Relaxed structures: MgRh2Si

One point defect at a time was put into MgRh2Si: Mg vacancy; Si vacancy; Rh vacancy. The perfect cell has 24 atoms. Its lattice was held, and the atoms relaxed.

MgRh2Si (Cmcm), relaxed in PBEsol:
{"group": "Cmcm", "cell": {"a": 2.963, "b": 10.882, "c": 6.991}, "sites": [["Mg", "4c", 0, 0.0244, 0.25], ["Rh", "8f", 0, 0.3626, 0.0319], ["Si", "4c", 0, 0.2401, 0.75]]}

MgRh2Si (Cmcm), relaxed in r2SCAN+SOC:
{"group": "Cmcm", "cell": {"a": 2.989, "b": 10.96, "c": 6.964}, "sites": [["Mg", "4c", 0, 0.0236, 0.25], ["Rh", "8f", 0, 0.3623, 0.0315], ["Si", "4c", 0, 0.239, 0.75]]}

A neutral Mg vacancy in MgRh2Si (Cmcm), 24-atom cell, relaxed in r2SCAN:
{"group": "Amm2", "cell": {"a": 6.962, "b": 8.968, "c": 10.961}, "sites": [["Mg", "2b", 0.5, 0, 0.3093], ["Mg", "4d", 0, 0.1723, 0.8566], ["Mg", "4e", 0.5, 0.1652, 0.8103], ["Rh", "4c", 0.2187, 0, 0.6952], ["Rh", "4c", 0.2779, 0, 0.9721], ["Rh", "8f", 0.2235, 0.1655, 0.1965], ["Rh", "8f", 0.2782, 0.1655, 0.4696], ["Si", "2a", 0, 0, 0.1028], ["Si", "2b", 0.5, 0, 0.5708], ["Si", "4d", 0, 0.1678, 0.5951], ["Si", "4e", 0.5, 0.1709, 0.0683]]}

A neutral Mg vacancy in MgRh2Si (Cmcm), 24-atom cell, relaxed in PBEsol:
{"group": "Amm2", "cell": {"a": 6.991, "b": 8.889, "c": 10.882}, "sites": [["Mg", "2b", 0.5, 0, 0.3082], ["Mg", "4d", 0, 0.1731, 0.8575], ["Mg", "4e", 0.5, 0.1655, 0.8096], ["Rh", "4c", 0.2183, 0, 0.6959], ["Rh", "4c", 0.2783, 0, 0.9718], ["Rh", "8f", 0.2224, 0.1657, 0.1968], ["Rh", "8f", 0.2785, 0.1652, 0.4694], ["Si", "2a", 0, 0, 0.1016], ["Si", "2b", 0.5, 0, 0.572], ["Si", "4d", 0, 0.1671, 0.5937], ["Si", "4e", 0.5, 0.1707, 0.0696]]}

A neutral Mg vacancy in MgRh2Si (Cmcm), 24-atom cell, relaxed in r2SCAN+SOC:
{"group": "Amm2", "cell": {"a": 6.964, "b": 8.966, "c": 10.96}, "sites": [["Mg", "2b", 0.5, 0, 0.3093], ["Mg", "4d", 0, 0.1722, 0.8566], ["Mg", "4e", 0.5, 0.1652, 0.8103], ["Rh", "4c", 0.2187, 0, 0.6952], ["Rh", "4c", 0.2781, 0, 0.9721], ["Rh", "8f", 0.2234, 0.1655, 0.1965], ["Rh", "8f", 0.2782, 0.1655, 0.4695], ["Si", "2a", 0, 0, 0.1025], ["Si", "2b", 0.5, 0, 0.5708], ["Si", "4d", 0, 0.1678, 0.5952], ["Si", "4e", 0.5, 0.1709, 0.0683]]}

A neutral Si vacancy in MgRh2Si (Cmcm), 24-atom cell, relaxed in r2SCAN:
{"group": "Amm2", "cell": {"a": 6.962, "b": 8.968, "c": 10.961}, "sites": [["Mg", "2a", 0, 0, 0.3561], ["Mg", "2b", 0.5, 0, 0.3148], ["Mg", "4d", 0, 0.1669, 0.8559], ["Mg", "4e", 0.5, 0.1665, 0.8072], ["Rh", "4c", 0.2153, 0, 0.6925], ["Rh", "4c", 0.2772, 0, 0.9719], ["Rh", "8f", 0.2236, 0.1602, 0.196], ["Rh", "8f", 0.2792, 0.1707, 0.4723], ["Si", "2b", 0.5, 0, 0.5709], ["Si", "4d", 0, 0.1797, 0.5978], ["Si", "4e", 0.5, 0.1618, 0.0704]]}

A neutral Si vacancy in MgRh2Si (Cmcm), 24-atom cell, relaxed in PBEsol:
{"group": "Amm2", "cell": {"a": 6.991, "b": 8.889, "c": 10.882}, "sites": [["Mg", "2a", 0, 0, 0.3574], ["Mg", "2b", 0.5, 0, 0.3136], ["Mg", "4d", 0, 0.1671, 0.8568], ["Mg", "4e", 0.5, 0.1666, 0.8066], ["Rh", "4c", 0.2151, 0, 0.6932], ["Rh", "4c", 0.2751, 0, 0.9731], ["Rh", "8f", 0.222, 0.1589, 0.1953], ["Rh", "8f", 0.2798, 0.1704, 0.4719], ["Si", "2b", 0.5, 0, 0.5723], ["Si", "4d", 0, 0.1789, 0.5964], ["Si", "4e", 0.5, 0.1619, 0.0711]]}

A neutral Si vacancy in MgRh2Si (Cmcm), 24-atom cell, relaxed in r2SCAN+SOC:
{"group": "Amm2", "cell": {"a": 6.964, "b": 8.966, "c": 10.96}, "sites": [["Mg", "2a", 0, 0, 0.3564], ["Mg", "2b", 0.5, 0, 0.3149], ["Mg", "4d", 0, 0.167, 0.8558], ["Mg", "4e", 0.5, 0.1665, 0.8071], ["Rh", "4c", 0.2152, 0, 0.6925], ["Rh", "4c", 0.2769, 0, 0.972], ["Rh", "8f", 0.2234, 0.1598, 0.196], ["Rh", "8f", 0.2792, 0.1707, 0.4723], ["Si", "2b", 0.5, 0, 0.571], ["Si", "4d", 0, 0.1797, 0.5978], ["Si", "4e", 0.5, 0.1617, 0.0704]]}

A neutral Rh vacancy in MgRh2Si (Cmcm), 24-atom cell, relaxed in r2SCAN:
23
Lattice="0 0 6.962 4.4839 5.4806 0 -4.4839 5.4806 0" pbc="T T T"
Rh 0.003 3.969 0.25
Rh 2.986 3.969 0.25
Mg 0.022 0.24 1.704
Si -1.547 2.886 1.72
Mg -1.516 5.72 1.704
Mg 1.495 5.753 1.731
Si 0.052 8.366 1.72
Si 1.495 2.85 1.76
Rh -2.989 3.943 3.281
Rh -0.018 3.97 3.257
Rh 3.007 3.97 3.257
Rh -2.989 6.97 3.709
Rh -0.013 6.966 3.68
Rh 3.002 6.966 3.68
Si -0.021 2.64 5.209
Mg 1.495 5.212 5.22
Si 1.495 8.038 5.209
Si -1.474 8.121 5.209
Mg -1.516 5.197 5.284
Mg 0.022 10.678 5.284
Rh -0.001 7.038 6.742
Rh 2.991 7.038 6.742
Rh -2.989 7.06 6.722

A neutral Rh vacancy in MgRh2Si (Cmcm), 24-atom cell, relaxed in PBEsol:
23
Lattice="0 0 6.9914 4.4444 5.4411 0 -4.4444 5.4411 0" pbc="T T T"
Rh 0.008 3.945 0.25
Rh 2.955 3.945 0.25
Mg 0.023 0.245 1.706
Si -1.534 2.856 1.725
Mg -1.505 5.686 1.706
Mg 1.481 5.72 1.738
Si 0.053 8.297 1.725
Si 1.481 2.813 1.77
Rh -2.963 3.92 3.299
Rh -0.019 3.946 3.265
Rh 2.981 3.946 3.265
Rh -2.963 6.912 3.73
Rh -0.012 6.914 3.698
Rh 2.975 6.914 3.698
Si -0.019 2.632 5.228
Mg 1.481 5.168 5.242
Si 1.481 7.993 5.238
Si -1.462 8.073 5.228
Mg -1.503 5.15 5.314
Mg 0.022 10.592 5.314
Rh -2.963 7.01 6.746
Rh -0.005 6.981 6.768
Rh 2.968 6.981 6.768

A neutral Rh vacancy in MgRh2Si (Cmcm), 24-atom cell, relaxed in r2SCAN+SOC:
23
Lattice="0 0 6.9635 4.4832 5.4802 0 -4.4832 5.4802 0" pbc="T T T"
Rh 0.003 3.968 0.25
Rh 2.985 3.968 0.25
Mg 0.022 0.239 1.704
Si -1.547 2.885 1.72
Mg -1.516 5.72 1.704
Mg 1.494 5.753 1.731
Si 0.053 8.365 1.72
Si 1.494 2.85 1.761
Rh -2.989 3.942 3.282
Rh -0.018 3.97 3.257
Rh 3.007 3.97 3.257
Rh -2.989 6.969 3.71
Rh -0.014 6.965 3.681
Rh 3.002 6.965 3.681
Si -0.021 2.641 5.21
Mg 1.494 5.211 5.221
Si 1.494 8.038 5.211
Si -1.474 8.121 5.21
Mg -1.516 5.197 5.286
Mg 0.022 10.677 5.286
Rh -0.002 7.037 6.743
Rh 2.99 7.037 6.743
Rh -2.989 7.06 6.724
